Relaxed structures: Sn

Films of Sn were cut with (0001), (10-10), (11-20) or (10-11) faces. Each has the bulk's composition, and bare surfaces. The in-plane lattice was held at the bulk's, and all atoms relaxed.

Sn (P63/mmc), relaxed in PBEsol:
{"group": "P6_3/mmc", "cell": {"a": 3.372, "c": 5.332}, "sites": [["Sn", "2c", "1/3", "2/3", 0.25]]}

The (0001) surface of Sn (P63/mmc), 10.6 Å film, relaxed in PBEsol:
4
Lattice="3.3725 0 0 -1.6863 2.9207 0 0 0 20.98" pbc="T T F"
Sn 1.686 0.974 6.449
Sn 0 1.947 9.04
Sn 1.686 0.974 11.94
Sn 0 1.947 14.531

The (10-10) surface of Sn (P63/mmc), 11.7 Å film, relaxed in PBEsol:
8
Lattice="3.3725 0 0 0 5.3313 0 0 0 22.7155" pbc="T T F"
Sn 1.686 3.998 6.666
Sn 0 1.333 7.436
Sn 0 3.998 9.41
Sn 1.686 1.333 10.288
Sn 1.686 3.998 12.428
Sn 0 1.333 13.306
Sn 0 3.998 15.279
Sn 1.686 1.333 16.05

The (11-20) surface of Sn (P63/mmc), 10.1 Å film, relaxed in PBEsol:
12
Lattice="5.3313 0 0 0 5.8413 0 0 0 21.4139" pbc="T T F"
Sn 3.998 0.78 6.792
Sn 1.333 5.061 6.792
Sn 1.333 2.065 8.159
Sn 3.998 3.776 8.159
Sn 3.998 0.89 10.016
Sn 1.333 4.951 10.016
Sn 1.333 2.031 11.398
Sn 3.998 3.811 11.398
Sn 3.998 0.855 13.255
Sn 1.333 4.986 13.255
Sn 1.333 2.14 14.622
Sn 3.998 3.701 14.622

The (10-11) surface of Sn (P63/mmc), 10.2 Å film, relaxed in PBEsol:
8
Lattice="3.3725 0 0 -1.6863 6.0789 0 0 0 21.0945" pbc="T T F"
Sn 0 2.369 6.6
Sn 0 5.603 6.907
Sn 1.686 3.677 9.056
Sn 0 0.787 9.348
Sn 0 4.827 11.747
Sn 1.686 1.936 12.039
Sn 0 0.01 14.188
Sn 0 3.244 14.494
